Relaxed structures: ZnSe

In ZnSe, a fraction x of the Zn atoms was replaced by Hg. Every composition used one cell of 8 atoms with 4 of these sites, and the atoms and the lattice relaxed.

ZnSe (Cmc21), relaxed in r2SCAN (our DFT code):
{"group": "Cmc2_1", "cell": {"a": 4.001, "b": 6.926, "c": 6.571}, "sites": [["Se", "4a", 0, 0.3332, 0.1205], ["Zn", "4a", 0, 0.3334, 0.4945]]}

ZnSe (Cmc21), relaxed in PBEsol+D3 (GPAW):
{"group": "Cmc2_1", "cell": {"a": 3.941, "b": 6.819, "c": 6.459}, "sites": [["Se", "4a", 0, 0.3331, 0.1203], ["Zn", "4a", 0, 0.3334, 0.4947]]}

ZnSe (Cmc21), relaxed in vdW-DF2 (VASP):
{"group": "Cmc2_1", "cell": {"a": 4.161, "b": 7.201, "c": 6.85}, "sites": [["Se", "4a", 0, 0.3332, 0.1207], ["Zn", "4a", 0, 0.3334, 0.4943]]}

ZnSe (Cmc21), relaxed in r2SCAN+SOC (our DFT code):
{"group": "Cmc2_1", "cell": {"a": 4.001, "b": 6.926, "c": 6.571}, "sites": [["Se", "4a", 0, 0.3332, 0.1205], ["Zn", "4a", 0, 0.3334, 0.4945]]}

ZnSe (Cmc21), relaxed in PBE0 (our DFT code):
{"group": "Cmc2_1", "cell": {"a": 4.022, "b": 6.967, "c": 6.599}, "sites": [["Se", "4a", 0, 0.1666, 0.8797], ["Zn", "4a", 0, 0.1667, 0.5053]]}

ZnSe (Cmc21), relaxed in HSE06 (our DFT code):
{"group": "Cmc2_1", "cell": {"a": 4.026, "b": 6.974, "c": 6.605}, "sites": [["Se", "4a", 0, 0.3333, 0.8797], ["Zn", "4a", 0, 0.3333, 0.5053]]}

Zn3HgSe4 (Cm), relaxed in r2SCAN (our DFT code):
{"group": "Cm", "cell": {"a": 15.192, "b": 4.076, "c": 7.088, "beta": 117.53}, "sites": [["Hg", "2a", 0.0066, 0, 0.3384], ["Se", "2a", 0.1876, 0.5, 0.0245], ["Se", "2a", 0.2012, 0, 0.5325], ["Se", "2a", 0.429, 0, 0.0787], ["Se", "2a", 0.4394, 0.5, 0.6216], ["Zn", "2a", 0.0025, 0.5, 0.8374], ["Zn", "2a", 0.2473, 0, 0.9164], ["Zn", "2a", 0.2564, 0.5, 0.4205]]}

ZnHgSe2 (Cm), relaxed in PBEsol (our DFT code):
{"group": "Cm", "cell": {"a": 15.368, "b": 4.137, "c": 7.212, "beta": 117.45}, "sites": [["Hg", "2a", 0.2528, 0.5, 0.4238], ["Hg", "2a", 0.4911, 0.5, 0.326], ["Se", "2a", 0.0602, 0.5, 0.2113], ["Se", "2a", 0.061, 0, 0.7383], ["Se", "2a", 0.2984, 0.5, 0.1124], ["Se", "2a", 0.3214, 0, 0.6759], ["Zn", "2a", 0.0025, 0.5, 0.836], ["Zn", "2a", 0.2427, 0, 0.9062]]}

ZnHgSe2 (Cm), relaxed in PBEsol+D3 (GPAW):
{"group": "Cm", "cell": {"a": 15.188, "b": 4.092, "c": 7.148, "beta": 117.42}, "sites": [["Hg", "2a", 0.0101, 0, 0.6767], ["Hg", "2a", 0.2464, 0, 0.5727], ["Se", "2a", 0.1773, 0.5, 0.3203], ["Se", "2a", 0.2032, 0, 0.8884], ["Se", "2a", 0.4393, 0, 0.7894], ["Se", "2a", 0.4395, 0.5, 0.2643], ["Zn", "2a", 0.2579, 0.5, 0.0941], ["Zn", "2a", 0.4962, 0, 0.164]]}

ZnHgSe2 (Cm), relaxed in vdW-DF2 (VASP):
{"group": "Cm", "cell": {"a": 16.176, "b": 4.342, "c": 7.606, "beta": 117.21}, "sites": [["Hg", "2a", 0.2528, 0.5, 0.4223], ["Hg", "2a", 0.4912, 0.5, 0.3281], ["Se", "2a", 0.06, 0.5, 0.2091], ["Se", "2a", 0.0615, 0, 0.7409], ["Se", "2a", 0.298, 0.5, 0.109], ["Se", "2a", 0.3219, 0, 0.6774], ["Zn", "2a", 0.0023, 0.5, 0.8379], ["Zn", "2a", 0.2424, 0, 0.9051]]}

ZnHgSe2 (Cm), relaxed in r2SCAN+SOC (our DFT code):
{"group": "Cm", "cell": {"a": 15.446, "b": 4.155, "c": 7.248, "beta": 117.4}, "sites": [["Hg", "2a", 0.0089, 0, 0.6729], ["Hg", "2a", 0.2482, 0, 0.577], ["Se", "2a", 0.1787, 0.5, 0.3253], ["Se", "2a", 0.2012, 0, 0.8867], ["Se", "2a", 0.4385, 0.5, 0.2612], ["Se", "2a", 0.4402, 0, 0.7891], ["Zn", "2a", 0.2567, 0.5, 0.0934], ["Zn", "2a", 0.4977, 0, 0.1644]]}

ZnHgSe2 (Cm), relaxed in PBE0 (our DFT code):
{"group": "Cm", "cell": {"a": 15.511, "b": 4.177, "c": 7.275, "beta": 117.58}, "sites": [["Hg", "2a", 0.0079, 0, 0.6731], ["Hg", "2a", 0.2479, 0, 0.5776], ["Se", "2a", 0.1799, 0.5, 0.3274], ["Se", "2a", 0.2003, 0, 0.8848], ["Se", "2a", 0.439, 0.5, 0.2618], ["Se", "2a", 0.4402, 0, 0.788], ["Zn", "2a", 0.2566, 0.5, 0.0926], ["Zn", "2a", 0.4982, 0, 0.1646]]}

ZnHg3Se4 (Cm), relaxed in PBEsol (our DFT code):
{"group": "Cm", "cell": {"a": 15.727, "b": 4.235, "c": 7.342, "beta": 117.58}, "sites": [["Hg", "2a", 0.0062, 0.5, 0.8386], ["Hg", "2a", 0.2503, 0.5, 0.4249], ["Hg", "2a", 0.485, 0.5, 0.3151], ["Se", "2a", 0.0605, 0.5, 0.2332], ["Se", "2a", 0.0701, 0, 0.7262], ["Se", "2a", 0.2968, 0.5, 0.1156], ["Se", "2a", 0.3143, 0, 0.6668], ["Zn", "2a", 0.2469, 0, 0.9096]]}

ZnHg3Se4 (Cm), relaxed in HSE06 (our DFT code):
{"group": "Cm", "cell": {"a": 15.848, "b": 4.278, "c": 7.404, "beta": 117.67}, "sites": [["Hg", "2a", 0.0127, 0, 0.6825], ["Hg", "2a", 0.2501, 0, 0.5764], ["Hg", "2a", 0.4951, 0, 0.1634], ["Se", "2a", 0.1871, 0.5, 0.3363], ["Se", "2a", 0.2013, 0, 0.8812], ["Se", "2a", 0.4308, 0.5, 0.2724], ["Se", "2a", 0.4399, 0, 0.7687], ["Zn", "2a", 0.253, 0.5, 0.0891]]}

HgSe (Cmc21), relaxed in r2SCAN (our DFT code):
{"group": "Cmc2_1", "cell": {"a": 4.375, "b": 7.567, "c": 7.15}, "sites": [["Hg", "4a", 0, 0.3338, 0.4953], ["Se", "4a", 0, 0.3328, 0.1197]]}

HgSe (Cmc21), relaxed in r2SCAN+SOC (our DFT code):
{"group": "Cmc2_1", "cell": {"a": 4.358, "b": 7.538, "c": 7.127}, "sites": [["Hg", "4a", 0, 0.3336, 0.4952], ["Se", "4a", 0, 0.3329, 0.1198]]}

HgSe (Cmc21), relaxed in PBE0 (our DFT code):
{"group": "Cmc2_1", "cell": {"a": 4.365, "b": 7.56, "c": 7.137}, "sites": [["Hg", "4a", 0, 0.3331, 0.0042], ["Se", "4a", 0, 0.3334, 0.3808]]}

HgSe (Cmc21), relaxed in HSE06 (our DFT code):
{"group": "Cmc2_1", "cell": {"a": 4.371, "b": 7.561, "c": 7.144}, "sites": [["Hg", "4a", 0, 0.3333, 0.4954], ["Se", "4a", 0, 0.3331, 0.1196]]}
